Orthorhombic Rb2K2Zn2SiGe from first principles

Rb2K2Zn2SiGe was modelled from RbKZnGe (Amm2) by replacing 50% of the Ge by Si in an ordered pattern.

Method
Structure relaxed by PBEsol in the program VASP. Also run on that structure: G0W0@r2SCAN (VASP). Relaxed separately: the machine-learned potential SevenNet-0+D3(BJ).

Computing times, on virtual CPUs of a shared Intel Xeon server
Method | k-points | One run
PBEsol (VASP) | 4×4×4 | not given
r2SCAN (GPAW) | 4×4×4 | 4.7 min on 8 CPUs
r2SCAN0 (VASP) | 3×3×3 | not given
HSE06 (VASP) | 3×3×3 | not given
G0W0@r2SCAN (VASP) | 2×2×2 | not given
evGW0@r2SCAN (VASP) | 2×2×2 | not given
SevenNet-0+D3(BJ) | n/a | under 1 s on 1 CPU
One run is the wall time to compute the 8-atom cell from scratch, at fixed geometry with those k-points, plus any analysis of its bands, orbitals and charges, which differs between methods. Semilocal runs correct the energies, forces and stresses of r2SCAN0 (VASP) and HSE06 (VASP) for a coarse k-mesh, and a single run's time leaves them out.

The G0W0@r2SCAN gap is rough, as its basis and k-mesh aren't fully converged.

Structure
The crystal is orthorhombic (Amm2). Its primitive cell in fractional coordinates:
a, b, c = 6.144, 6.576, 6.576 Å; α, β, γ = 107.33°, 90°, 90°
K 0.5 0.4623 0.1269
K 0.5 0.1269 0.4623
Zn 0.2471 0.6413 0.6413
Zn 0.7529 0.6413 0.6413
Si 0 0.4103 0.4103
Ge 0.5 0.8768 0.8768
Rb 0 0.171 0.8328
Rb 0 0.8328 0.171

Properties
Property | Method and value
Band gap (eV) | PBEsol gives 0.39, G0W0@r2SCAN gives 1.09
Formation energy (eV/atom) | PBEsol gives −0.050, SevenNet-0+D3(BJ) gives −0.059
Volume per atom (Å³) | PBEsol gives 31.70, SevenNet-0+D3(BJ) gives 31.14
Bulk modulus (GPa) | PBEsol gives 17, SevenNet-0+D3(BJ) gives 15
Harmonic-mean electron mass (m_e) | PBEsol gives 0.488
Harmonic-mean hole mass (m_e) | PBEsol gives 1.11

In PBEsol the gap is indirect; the valence edge is mainly Ge p and Si p. The self-consistent evGW0@r2SCAN in the program VASP gives a band gap of 1.19 eV. r2SCAN in the program GPAW disagrees on the harmonic-mean electron mass, giving 0.923 m_e. VdW-DF2 in the program VASP disagrees on the volume per atom, giving 35.36 Å³.

Stability
At 0 K, PBEsol finds no imaginary vibration at the zone centre.